Relaxed structures: InGa4N2As3

Hydrostatic pressure was applied to InGa4N2As3. The atoms and the lattice relaxed at each pressure.

InGa4N2As3 (R3m), relaxed in optPBE-vdW (VASP):
{"group": "R3m", "cell": {"a": 3.811, "c": 47.664}, "sites": [["As", "3a", 0, 0, 0.0525], ["As", "3a", 0, 0, 0.2418], ["As", "3a", 0, 0, 0.6472], ["Ga", "3a", 0, 0, 0.0008], ["Ga", "3a", 0, 0, 0.1892], ["Ga", "3a", 0, 0, 0.595], ["Ga", "3a", 0, 0, 0.8042], ["In", "3a", 0, 0, 0.4144], ["N", "3a", 0, 0, 0.4597], ["N", "3a", 0, 0, 0.8452]]}

InGa4N2As3 (R3m), relaxed in r2SCAN+D3(BJ) (our DFT code):
{"group": "R3m", "cell": {"a": 3.723, "c": 46.655}, "sites": [["As", "3a", 0, 0, 0.3529], ["As", "3a", 0, 0, 0.7584], ["As", "3a", 0, 0, 0.9477], ["Ga", "3a", 0, 0, 0.1958], ["Ga", "3a", 0, 0, 0.405], ["Ga", "3a", 0, 0, 0.8107], ["Ga", "3a", 0, 0, 0.9992], ["In", "3a", 0, 0, 0.5856], ["N", "3a", 0, 0, 0.1546], ["N", "3a", 0, 0, 0.54]]}

InGa4N2As3 (R3m), relaxed in HSE06 (our DFT code):
{"group": "R3m", "cell": {"a": 3.741, "c": 46.967}, "sites": [["As", "3a", 0, 0, 0.0526], ["As", "3a", 0, 0, 0.2416], ["As", "3a", 0, 0, 0.6472], ["Ga", "3a", 0, 0, 0.0009], ["Ga", "3a", 0, 0, 0.1891], ["Ga", "3a", 0, 0, 0.595], ["Ga", "3a", 0, 0, 0.8043], ["In", "3a", 0, 0, 0.4145], ["N", "3a", 0, 0, 0.4597], ["N", "3a", 0, 0, 0.8452]]}

InGa4N2As3 (R3m), at 1.5 GPa, relaxed in r2SCAN (our DFT code):
{"group": "R3m", "cell": {"a": 3.718, "c": 46.618}, "sites": [["As", "3a", 0, 0, 0.0523], ["As", "3a", 0, 0, 0.2416], ["As", "3a", 0, 0, 0.647], ["Ga", "3a", 0, 0, 0.0008], ["Ga", "3a", 0, 0, 0.1893], ["Ga", "3a", 0, 0, 0.595], ["Ga", "3a", 0, 0, 0.8042], ["In", "3a", 0, 0, 0.4144], ["N", "3a", 0, 0, 0.46], ["N", "3a", 0, 0, 0.8454]]}

InGa4N2As3 (R3m), at 1.5 GPa, relaxed in PBEsol (our DFT code):
{"group": "R3m", "cell": {"a": 3.703, "c": 46.655}, "sites": [["As", "3a", 0, 0, 0.0523], ["As", "3a", 0, 0, 0.2414], ["As", "3a", 0, 0, 0.6469], ["Ga", "3a", 0, 0, 0.0009], ["Ga", "3a", 0, 0, 0.1891], ["Ga", "3a", 0, 0, 0.595], ["Ga", "3a", 0, 0, 0.8041], ["In", "3a", 0, 0, 0.4146], ["N", "3a", 0, 0, 0.4602], ["N", "3a", 0, 0, 0.8454]]}

InGa4N2As3 (R3m), at 1.5 GPa, relaxed in r2SCAN+D3(BJ) (our DFT code):
{"group": "R3m", "cell": {"a": 3.699, "c": 46.469}, "sites": [["As", "3a", 0, 0, 0.0522], ["As", "3a", 0, 0, 0.2415], ["As", "3a", 0, 0, 0.647], ["Ga", "3a", 0, 0, 0.0008], ["Ga", "3a", 0, 0, 0.1893], ["Ga", "3a", 0, 0, 0.595], ["Ga", "3a", 0, 0, 0.8042], ["In", "3a", 0, 0, 0.4144], ["N", "3a", 0, 0, 0.4601], ["N", "3a", 0, 0, 0.8455]]}

InGa4N2As3 (R3m), at 1.5 GPa, relaxed in HSE06 (our DFT code):
{"group": "R3m", "cell": {"a": 3.716, "c": 46.778}, "sites": [["As", "3a", 0, 0, 0.3529], ["As", "3a", 0, 0, 0.7586], ["As", "3a", 0, 0, 0.9475], ["Ga", "3a", 0, 0, 0.1957], ["Ga", "3a", 0, 0, 0.405], ["Ga", "3a", 0, 0, 0.8109], ["Ga", "3a", 0, 0, 0.9991], ["In", "3a", 0, 0, 0.5854], ["N", "3a", 0, 0, 0.1547], ["N", "3a", 0, 0, 0.5402]]}

InGa4N2As3 (R3m), at 3 GPa, relaxed in r2SCAN (our DFT code):
{"group": "R3m", "cell": {"a": 3.696, "c": 46.442}, "sites": [["As", "3a", 0, 0, 0.0522], ["As", "3a", 0, 0, 0.2415], ["As", "3a", 0, 0, 0.6469], ["Ga", "3a", 0, 0, 0.0008], ["Ga", "3a", 0, 0, 0.1893], ["Ga", "3a", 0, 0, 0.595], ["Ga", "3a", 0, 0, 0.8042], ["In", "3a", 0, 0, 0.4145], ["N", "3a", 0, 0, 0.4602], ["N", "3a", 0, 0, 0.8455]]}

InGa4N2As3 (R3m), at 3 GPa, relaxed in PBEsol (our DFT code):
{"group": "R3m", "cell": {"a": 3.679, "c": 46.476}, "sites": [["As", "3a", 0, 0, 0.0522], ["As", "3a", 0, 0, 0.2412], ["As", "3a", 0, 0, 0.6468], ["Ga", "3a", 0, 0, 0.001], ["Ga", "3a", 0, 0, 0.189], ["Ga", "3a", 0, 0, 0.595], ["Ga", "3a", 0, 0, 0.8041], ["In", "3a", 0, 0, 0.4147], ["N", "3a", 0, 0, 0.4603], ["N", "3a", 0, 0, 0.8455]]}

InGa4N2As3 (R3m), at 3 GPa, relaxed in r2SCAN+D3(BJ) (our DFT code):
{"group": "R3m", "cell": {"a": 3.677, "c": 46.294}, "sites": [["As", "3a", 0, 0, 0.0521], ["As", "3a", 0, 0, 0.2414], ["As", "3a", 0, 0, 0.6469], ["Ga", "3a", 0, 0, 0.0008], ["Ga", "3a", 0, 0, 0.1892], ["Ga", "3a", 0, 0, 0.595], ["Ga", "3a", 0, 0, 0.8042], ["In", "3a", 0, 0, 0.4145], ["N", "3a", 0, 0, 0.4603], ["N", "3a", 0, 0, 0.8456]]}

InGa4N2As3 (R3m), at 3 GPa, relaxed in HSE06 (our DFT code):
{"group": "R3m", "cell": {"a": 3.694, "c": 46.598}, "sites": [["As", "3a", 0, 0, 0.353], ["As", "3a", 0, 0, 0.7587], ["As", "3a", 0, 0, 0.9476], ["Ga", "3a", 0, 0, 0.1958], ["Ga", "3a", 0, 0, 0.405], ["Ga", "3a", 0, 0, 0.8109], ["Ga", "3a", 0, 0, 0.999], ["In", "3a", 0, 0, 0.5854], ["N", "3a", 0, 0, 0.1546], ["N", "3a", 0, 0, 0.5401]]}

InGa4N2As3 (R3m), at 6 GPa, relaxed in r2SCAN (our DFT code):
{"group": "R3m", "cell": {"a": 3.655, "c": 46.12}, "sites": [["As", "3a", 0, 0, 0.052], ["As", "3a", 0, 0, 0.2413], ["As", "3a", 0, 0, 0.6468], ["Ga", "3a", 0, 0, 0.0009], ["Ga", "3a", 0, 0, 0.1892], ["Ga", "3a", 0, 0, 0.5951], ["Ga", "3a", 0, 0, 0.8042], ["In", "3a", 0, 0, 0.4146], ["N", "3a", 0, 0, 0.4604], ["N", "3a", 0, 0, 0.8456]]}

InGa4N2As3 (R3m), at 6 GPa, relaxed in PBEsol (our DFT code):
{"group": "R3m", "cell": {"a": 3.636, "c": 46.162}, "sites": [["As", "3a", 0, 0, 0.3534], ["As", "3a", 0, 0, 0.759], ["As", "3a", 0, 0, 0.9479], ["Ga", "3a", 0, 0, 0.1959], ["Ga", "3a", 0, 0, 0.4049], ["Ga", "3a", 0, 0, 0.811], ["Ga", "3a", 0, 0, 0.9989], ["In", "3a", 0, 0, 0.5851], ["N", "3a", 0, 0, 0.1544], ["N", "3a", 0, 0, 0.5394]]}

InGa4N2As3 (R3m), at 6 GPa, relaxed in optPBE-vdW (VASP):
{"group": "R3m", "cell": {"a": 3.705, "c": 46.816}, "sites": [["As", "3a", 0, 0, 0.3532], ["As", "3a", 0, 0, 0.7588], ["As", "3a", 0, 0, 0.9478], ["Ga", "3a", 0, 0, 0.1958], ["Ga", "3a", 0, 0, 0.405], ["Ga", "3a", 0, 0, 0.8109], ["Ga", "3a", 0, 0, 0.9991], ["In", "3a", 0, 0, 0.5853], ["N", "3a", 0, 0, 0.1544], ["N", "3a", 0, 0, 0.5396]]}

InGa4N2As3 (R3m), at 6 GPa, relaxed in r2SCAN+D3(BJ) (our DFT code):
{"group": "R3m", "cell": {"a": 3.638, "c": 45.986}, "sites": [["As", "3a", 0, 0, 0.3533], ["As", "3a", 0, 0, 0.7588], ["As", "3a", 0, 0, 0.948], ["Ga", "3a", 0, 0, 0.1958], ["Ga", "3a", 0, 0, 0.4049], ["Ga", "3a", 0, 0, 0.8108], ["Ga", "3a", 0, 0, 0.9991], ["In", "3a", 0, 0, 0.5853], ["N", "3a", 0, 0, 0.1543], ["N", "3a", 0, 0, 0.5395]]}

InGa4N2As3 (R3m), at 6 GPa, relaxed in HSE06 (our DFT code):
{"group": "R3m", "cell": {"a": 3.653, "c": 46.264}, "sites": [["As", "3a", 0, 0, 0.0523], ["As", "3a", 0, 0, 0.2411], ["As", "3a", 0, 0, 0.6468], ["Ga", "3a", 0, 0, 0.0011], ["Ga", "3a", 0, 0, 0.1891], ["Ga", "3a", 0, 0, 0.5951], ["Ga", "3a", 0, 0, 0.8042], ["In", "3a", 0, 0, 0.4147], ["N", "3a", 0, 0, 0.4602], ["N", "3a", 0, 0, 0.8455]]}
